Crystal record: BaSe2Te (P-421m)

This crystal was modelled from BaSe2S (P-421m) by replacing S by Te.

How was it computed?
Structure relaxed by HSE06 in the program VASP. Also run on that structure: r2SCAN+D4 (VASP). Relaxed separately: r2SCAN (VASP) and the machine-learned potential MACE-MPA-0.

Computing times, on virtual CPUs of a shared Intel Xeon server
Method | k-points | One run
HSE06 (VASP) | 2×2×4 | not given
r2SCAN (VASP) | 4×4×7 | not given
r2SCAN+D4 (VASP) | 4×4×7 | not given
TASK (GPAW) | 4×4×7 | 3.1 min on 2 CPUs
M06-SX (VASP) | 2×2×4 | not given
MACE-MPA-0 | n/a | under 1 s on 1 CPU
One run is the wall time to compute the 8-atom cell from scratch, at fixed geometry with those k-points, plus any analysis of its bands, orbitals and charges, which differs between methods. Semilocal runs correct the energies, forces and stresses of HSE06 (VASP) for a coarse k-mesh, and a single run's time leaves them out.

Spin-orbit coupling is left out of the properties listed below, though the crystal holds Te. The HSE06 k-mesh is coarse, which can put its gap about 0.05 eV off.

What does the calculation predict?
Band gap (eV): HSE06 gives 1.86, r2SCAN gives 1.33, r2SCAN+D4 gives 1.33
Formation energy (eV/atom): HSE06 gives −1.196, r2SCAN gives −1.251, MACE-MPA-0 gives −1.041
Volume per atom (Å³): HSE06 gives 30.03, r2SCAN gives 30.39, MACE-MPA-0 gives 31.59
Bulk modulus (GPa): MACE-MPA-0 gives 28
Harmonic-mean electron mass (m_e): r2SCAN gives 0.699, r2SCAN+D4 gives 0.641
Harmonic-mean hole mass (m_e): r2SCAN gives 1.19, r2SCAN+D4 gives 1.13

In HSE06 the valence edge is mainly Se p and Te p; the conduction edge is mainly Te p and Se p.

What is known of its stability?
At 0 K, MACE-MPA-0 finds no imaginary vibration in a supercell of 16 atoms.

Where are the atoms?
data_BaSe2Te
_symmetry_space_group_name_H-M 'P-421m'
_symmetry_Int_Tables_number 113
_cell_length_a 7.549
_cell_length_b 7.549
_cell_length_c 4.217
_cell_angle_alpha 90
_cell_angle_beta 90
_cell_angle_gamma 90
loop_
_atom_site_label
_atom_site_fract_x
_atom_site_fract_y
_atom_site_fract_z
Te1 0.5 0 0.1405
Se1 0.3052 0.1948 0.4943
Ba1 0 0 0